Relaxed structures: CsSnI3

A uniaxial stress strained CsSnI3 along [001]. Positive strain is tensile. Indices refer to the conventional cell of the ordered crystal (Pm-3m). The atoms and the rest of the lattice relaxed, so that the only stress is the imposed one.

CsSnI3 (Pm-3m), -2% uniaxial strain along [001], relaxed in r2SCAN (VASP):
{"group": "P4/mmm", "cell": {"a": 6.258, "c": 6.119}, "sites": [["Cs", "1a", 0, 0, 0], ["I", "1c", 0.5, 0.5, 0], ["I", "2e", 0, 0.5, 0.5], ["Sn", "1d", 0.5, 0.5, 0.5]]}

CsSnI3 (Pm-3m), -2% uniaxial strain along [001], relaxed in PBEsol (GPAW):
{"group": "P4/mmm", "cell": {"a": 6.162, "c": 6.035}, "sites": [["Cs", "1a", 0, 0, 0], ["I", "1c", 0.5, 0.5, 0], ["I", "2e", 0, 0.5, 0.5], ["Sn", "1d", 0.5, 0.5, 0.5]]}

CsSnI3 (Pm-3m), -1% uniaxial strain along [001], relaxed in r2SCAN (VASP):
{"group": "P4/mmm", "cell": {"a": 6.25, "c": 6.181}, "sites": [["Cs", "1a", 0, 0, 0], ["I", "1c", 0.5, 0.5, 0], ["I", "2e", 0, 0.5, 0.5], ["Sn", "1d", 0.5, 0.5, 0.5]]}

CsSnI3 (Pm-3m), -1% uniaxial strain along [001], relaxed in PBEsol (GPAW):
{"group": "P4/mmm", "cell": {"a": 6.164, "c": 6.096}, "sites": [["Cs", "1a", 0, 0, 0], ["I", "1c", 0.5, 0.5, 0], ["I", "2e", 0, 0.5, 0.5], ["Sn", "1d", 0.5, 0.5, 0.5]]}

CsSnI3 (Pm-3m), +1% uniaxial strain along [001], relaxed in r2SCAN (VASP):
{"group": "P4/mmm", "cell": {"a": 6.236, "c": 6.306}, "sites": [["Cs", "1a", 0, 0, 0], ["I", "1c", 0.5, 0.5, 0], ["I", "2e", 0, 0.5, 0.5], ["Sn", "1d", 0.5, 0.5, 0.5]]}

CsSnI3 (Pm-3m), +1% uniaxial strain along [001], relaxed in PBEsol (GPAW):
{"group": "P4/mmm", "cell": {"a": 6.152, "c": 6.22}, "sites": [["Cs", "1a", 0, 0, 0], ["I", "1c", 0.5, 0.5, 0], ["I", "2e", 0, 0.5, 0.5], ["Sn", "1d", 0.5, 0.5, 0.5]]}

CsSnI3 (Pm-3m), +2% uniaxial strain along [001], relaxed in r2SCAN (VASP):
{"group": "P4/mmm", "cell": {"a": 6.23, "c": 6.368}, "sites": [["Cs", "1a", 0, 0, 0], ["I", "1c", 0.5, 0.5, 0], ["I", "2e", 0, 0.5, 0.5], ["Sn", "1d", 0.5, 0.5, 0.5]]}

CsSnI3 (Pm-3m), +2% uniaxial strain along [001], relaxed in PBEsol (GPAW):
{"group": "P4/mmm", "cell": {"a": 6.147, "c": 6.281}, "sites": [["Cs", "1a", 0, 0, 0], ["I", "1c", 0.5, 0.5, 0], ["I", "2e", 0, 0.5, 0.5], ["Sn", "1d", 0.5, 0.5, 0.5]]}

CsSnI3 (Pm-3m), +2% uniaxial strain along [001], other dimensions held, relaxed in r2SCAN (VASP):
{"group": "P4/mmm", "cell": {"a": 6.243, "c": 6.368}, "sites": [["Cs", "1a", 0, 0, 0], ["I", "1c", 0.5, 0.5, 0], ["I", "2e", 0, 0.5, 0.5], ["Sn", "1d", 0.5, 0.5, 0.5]]}

CsSnI3 (Pm-3m), +2% uniaxial strain along [001], other dimensions held, relaxed in PBEsol (GPAW):
{"group": "P4/mmm", "cell": {"a": 6.158, "c": 6.281}, "sites": [["Cs", "1a", 0, 0, 0], ["I", "1c", 0.5, 0.5, 0], ["I", "2e", 0, 0.5, 0.5], ["Sn", "1d", 0.5, 0.5, 0.5]]}
